Relaxed structures: Nb8AsP7

Hydrostatic pressure was applied to Nb8AsP7. The atoms and the lattice relaxed at each pressure.

Nb8AsP7 (Cmm2), relaxed in N12 (VASP):
{"group": "Cmm2", "cell": {"a": 6.605, "b": 6.631, "c": 11.206}, "sites": [["As", "2a", 0, 0, 0.8337], ["Nb", "2a", 0, 0, 0.2515], ["Nb", "2b", 0, 0.5, 0.2511], ["Nb", "4c", 0.25, 0.25, 0.7472], ["Nb", "4d", 0.25, 0, 0.4993], ["Nb", "4e", 0, 0.2548, 0.0033], ["P", "2b", 0, 0.5, 0.8314], ["P", "4c", 0.25, 0.25, 0.3324], ["P", "4d", 0.2479, 0, 0.084], ["P", "4e", 0, 0.25, 0.5804]]}

Nb8AsP7 (Cmm2), relaxed in r2SCAN+rVV10 (our DFT code):
{"group": "Cmm2", "cell": {"a": 6.691, "b": 6.712, "c": 11.444}, "sites": [["As", "2a", 0, 0, 0.8338], ["Nb", "2a", 0, 0, 0.2512], ["Nb", "2b", 0, 0.5, 0.2509], ["Nb", "4c", 0.25, 0.25, 0.7468], ["Nb", "4d", 0.2499, 0, 0.499], ["Nb", "4e", 0, 0.2549, 0.003], ["P", "2b", 0, 0.5, 0.8316], ["P", "4c", 0.25, 0.25, 0.3328], ["P", "4d", 0.2483, 0, 0.0844], ["P", "4e", 0, 0.25, 0.5808]]}

Nb8AsP7 (Cmm2), at 3 GPa, relaxed in r2SCAN (our DFT code):
{"group": "Cmm2", "cell": {"a": 6.673, "b": 6.694, "c": 11.403}, "sites": [["As", "2a", 0, 0, 0.8338], ["Nb", "2a", 0, 0, 0.2512], ["Nb", "2b", 0, 0.5, 0.2509], ["Nb", "4c", 0.25, 0.25, 0.7468], ["Nb", "4d", 0.2499, 0, 0.499], ["Nb", "4e", 0, 0.2549, 0.0031], ["P", "2b", 0, 0.5, 0.8316], ["P", "4c", 0.25, 0.25, 0.3327], ["P", "4d", 0.2482, 0, 0.0844], ["P", "4e", 0, 0.25, 0.5808]]}

Nb8AsP7 (Cmm2), at 3 GPa, relaxed in PBEsol (our DFT code):
{"group": "Cmm2", "cell": {"a": 6.632, "b": 6.656, "c": 11.252}, "sites": [["As", "2a", 0, 0, 0.8337], ["Nb", "2a", 0, 0, 0.2516], ["Nb", "2b", 0, 0.5, 0.2512], ["Nb", "4c", 0.25, 0.25, 0.7471], ["Nb", "4d", 0.2499, 0, 0.4993], ["Nb", "4e", 0, 0.2551, 0.0034], ["P", "2b", 0, 0.5, 0.8313], ["P", "4c", 0.25, 0.25, 0.3324], ["P", "4d", 0.2479, 0, 0.0841], ["P", "4e", 0, 0.25, 0.5804]]}

Nb8AsP7 (Cmm2), at 3 GPa, relaxed in N12 (VASP):
{"group": "Cmm2", "cell": {"a": 6.581, "b": 6.607, "c": 11.141}, "sites": [["As", "2a", 0, 0, 0.8336], ["Nb", "2a", 0, 0, 0.2516], ["Nb", "2b", 0, 0.5, 0.2512], ["Nb", "4c", 0.25, 0.25, 0.7474], ["Nb", "4d", 0.25, 0, 0.4994], ["Nb", "4e", 0, 0.2548, 0.0033], ["P", "2b", 0, 0.5, 0.8313], ["P", "4c", 0.25, 0.25, 0.3323], ["P", "4d", 0.2479, 0, 0.0839], ["P", "4e", 0, 0.25, 0.5803]]}

Nb8AsP7 (Cmm2), at 3 GPa, relaxed in r2SCAN+rVV10 (our DFT code):
{"group": "Cmm2", "cell": {"a": 6.663, "b": 6.685, "c": 11.369}, "sites": [["As", "2a", 0, 0, 0.8338], ["Nb", "2a", 0, 0, 0.2513], ["Nb", "2b", 0, 0.5, 0.251], ["Nb", "4c", 0.25, 0.25, 0.7469], ["Nb", "4d", 0.2499, 0, 0.499], ["Nb", "4e", 0, 0.2549, 0.0031], ["P", "2b", 0, 0.5, 0.8316], ["P", "4c", 0.25, 0.25, 0.3327], ["P", "4d", 0.2482, 0, 0.0843], ["P", "4e", 0, 0.25, 0.5807]]}

Nb8AsP7 (Cmm2), at 3 GPa, relaxed in HSE06 (our DFT code):
{"group": "Cmm2", "cell": {"a": 6.639, "b": 6.66, "c": 11.301}, "sites": [["As", "2a", 0, 0, 0.8337], ["Nb", "2a", 0, 0, 0.2513], ["Nb", "2b", 0, 0.5, 0.251], ["Nb", "4c", 0.25, 0.25, 0.7469], ["Nb", "4d", 0.2499, 0, 0.4991], ["Nb", "4e", 0, 0.2548, 0.0032], ["P", "2b", 0, 0.5, 0.8315], ["P", "4c", 0.25, 0.25, 0.3326], ["P", "4d", 0.2482, 0, 0.0843], ["P", "4e", 0, 0.25, 0.5806]]}

Nb8AsP7 (Cmm2), at 6 GPa, relaxed in r2SCAN (our DFT code):
{"group": "Cmm2", "cell": {"a": 6.646, "b": 6.668, "c": 11.33}, "sites": [["As", "2a", 0, 0, 0.8338], ["Nb", "2a", 0, 0, 0.2513], ["Nb", "2b", 0, 0.5, 0.251], ["Nb", "4c", 0.25, 0.25, 0.7469], ["Nb", "4d", 0.2499, 0, 0.4991], ["Nb", "4e", 0, 0.2549, 0.0032], ["P", "2b", 0, 0.5, 0.8315], ["P", "4c", 0.25, 0.25, 0.3326], ["P", "4d", 0.2482, 0, 0.0843], ["P", "4e", 0, 0.25, 0.5807]]}

Nb8AsP7 (Cmm2), at 6 GPa, relaxed in PBEsol (our DFT code):
{"group": "Cmm2", "cell": {"a": 6.607, "b": 6.631, "c": 11.182}, "sites": [["As", "2a", 0, 0, 0.8336], ["Nb", "2a", 0, 0, 0.2517], ["Nb", "2b", 0, 0.5, 0.2513], ["Nb", "4c", 0.25, 0.25, 0.7473], ["Nb", "4d", 0.2499, 0, 0.4994], ["Nb", "4e", 0, 0.2551, 0.0035], ["P", "2b", 0, 0.5, 0.8312], ["P", "4c", 0.25, 0.25, 0.3323], ["P", "4d", 0.2479, 0, 0.0839], ["P", "4e", 0, 0.25, 0.5803]]}

Nb8AsP7 (Cmm2), at 6 GPa, relaxed in N12 (VASP):
{"group": "Cmm2", "cell": {"a": 6.557, "b": 6.585, "c": 11.079}, "sites": [["As", "2a", 0, 0, 0.8336], ["Nb", "2a", 0, 0, 0.2517], ["Nb", "2b", 0, 0.5, 0.2513], ["Nb", "4c", 0.25, 0.25, 0.7475], ["Nb", "4d", 0.25, 0, 0.4995], ["Nb", "4e", 0, 0.2548, 0.0034], ["P", "2b", 0, 0.5, 0.8312], ["P", "4c", 0.25, 0.25, 0.3322], ["P", "4d", 0.2478, 0, 0.0838], ["P", "4e", 0, 0.25, 0.5803]]}

Nb8AsP7 (Cmm2), at 6 GPa, relaxed in r2SCAN+rVV10 (our DFT code):
{"group": "Cmm2", "cell": {"a": 6.636, "b": 6.659, "c": 11.298}, "sites": [["As", "2a", 0, 0, 0.8337], ["Nb", "2a", 0, 0, 0.2514], ["Nb", "2b", 0, 0.5, 0.251], ["Nb", "4c", 0.25, 0.25, 0.747], ["Nb", "4d", 0.2499, 0, 0.4991], ["Nb", "4e", 0, 0.2549, 0.0032], ["P", "2b", 0, 0.5, 0.8315], ["P", "4c", 0.25, 0.25, 0.3326], ["P", "4d", 0.2481, 0, 0.0842], ["P", "4e", 0, 0.25, 0.5806]]}

Nb8AsP7 (Cmm2), at 6 GPa, relaxed in HSE06 (our DFT code):
{"group": "Cmm2", "cell": {"a": 6.614, "b": 6.635, "c": 11.233}, "sites": [["As", "2a", 0, 0, 0.8336], ["Nb", "2a", 0, 0, 0.2514], ["Nb", "2b", 0, 0.5, 0.2511], ["Nb", "4c", 0.25, 0.25, 0.747], ["Nb", "4d", 0.2499, 0, 0.4991], ["Nb", "4e", 0, 0.2548, 0.0033], ["P", "2b", 0, 0.5, 0.8314], ["P", "4c", 0.25, 0.25, 0.3325], ["P", "4d", 0.2481, 0, 0.0842], ["P", "4e", 0, 0.25, 0.5806]]}

Nb8AsP7 (Cmm2), at 12 GPa, relaxed in r2SCAN (our DFT code):
{"group": "Cmm2", "cell": {"a": 6.597, "b": 6.62, "c": 11.197}, "sites": [["As", "2a", 0, 0, 0.8337], ["Nb", "2a", 0, 0, 0.2515], ["Nb", "2b", 0, 0.5, 0.2511], ["Nb", "4c", 0.25, 0.25, 0.7471], ["Nb", "4d", 0.2499, 0, 0.4992], ["Nb", "4e", 0, 0.2549, 0.0033], ["P", "2b", 0, 0.5, 0.8314], ["P", "4c", 0.25, 0.25, 0.3324], ["P", "4d", 0.248, 0, 0.0841], ["P", "4e", 0, 0.25, 0.5805]]}

Nb8AsP7 (Cmm2), at 12 GPa, relaxed in PBEsol (our DFT code):
{"group": "Cmm2", "cell": {"a": 6.56, "b": 6.586, "c": 11.052}, "sites": [["As", "2a", 0, 0, 0.8335], ["Nb", "2a", 0, 0, 0.2519], ["Nb", "2b", 0, 0.5, 0.2515], ["Nb", "4c", 0.25, 0.25, 0.7475], ["Nb", "4d", 0.2499, 0, 0.4996], ["Nb", "4e", 0, 0.2551, 0.0036], ["P", "2b", 0, 0.5, 0.831], ["P", "4c", 0.25, 0.25, 0.3321], ["P", "4d", 0.2478, 0, 0.0837], ["P", "4e", 0, 0.25, 0.5801]]}

Nb8AsP7 (Cmm2), at 12 GPa, relaxed in N12 (VASP):
{"group": "Cmm2", "cell": {"a": 6.516, "b": 6.544, "c": 10.962}, "sites": [["As", "2a", 0, 0, 0.8334], ["Nb", "2a", 0, 0, 0.2518], ["Nb", "2b", 0, 0.5, 0.2514], ["Nb", "4c", 0.25, 0.25, 0.7478], ["Nb", "4d", 0.2499, 0, 0.4998], ["Nb", "4e", 0, 0.2547, 0.0035], ["P", "2b", 0, 0.5, 0.8311], ["P", "4c", 0.25, 0.25, 0.332], ["P", "4d", 0.2478, 0, 0.0835], ["P", "4e", 0, 0.25, 0.5801]]}

Nb8AsP7 (Cmm2), at 12 GPa, relaxed in r2SCAN+rVV10 (our DFT code):
{"group": "Cmm2", "cell": {"a": 6.587, "b": 6.611, "c": 11.169}, "sites": [["As", "2a", 0, 0, 0.8336], ["Nb", "2a", 0, 0, 0.2515], ["Nb", "2b", 0, 0.5, 0.2512], ["Nb", "4c", 0.25, 0.25, 0.7472], ["Nb", "4d", 0.2499, 0, 0.4993], ["Nb", "4e", 0, 0.2549, 0.0033], ["P", "2b", 0, 0.5, 0.8314], ["P", "4c", 0.25, 0.25, 0.3324], ["P", "4d", 0.248, 0, 0.084], ["P", "4e", 0, 0.25, 0.5805]]}

Nb8AsP7 (Cmm2), at 12 GPa, relaxed in HSE06 (our DFT code):
{"group": "Cmm2", "cell": {"a": 6.566, "b": 6.591, "c": 11.108}, "sites": [["As", "2a", 0, 0, 0.8336], ["Nb", "2a", 0, 0, 0.2516], ["Nb", "2b", 0, 0.5, 0.2512], ["Nb", "4c", 0.25, 0.25, 0.7473], ["Nb", "4d", 0.2499, 0, 0.4993], ["Nb", "4e", 0, 0.2548, 0.0033], ["P", "2b", 0, 0.5, 0.8313], ["P", "4c", 0.25, 0.25, 0.3324], ["P", "4d", 0.248, 0, 0.084], ["P", "4e", 0, 0.25, 0.5804]]}
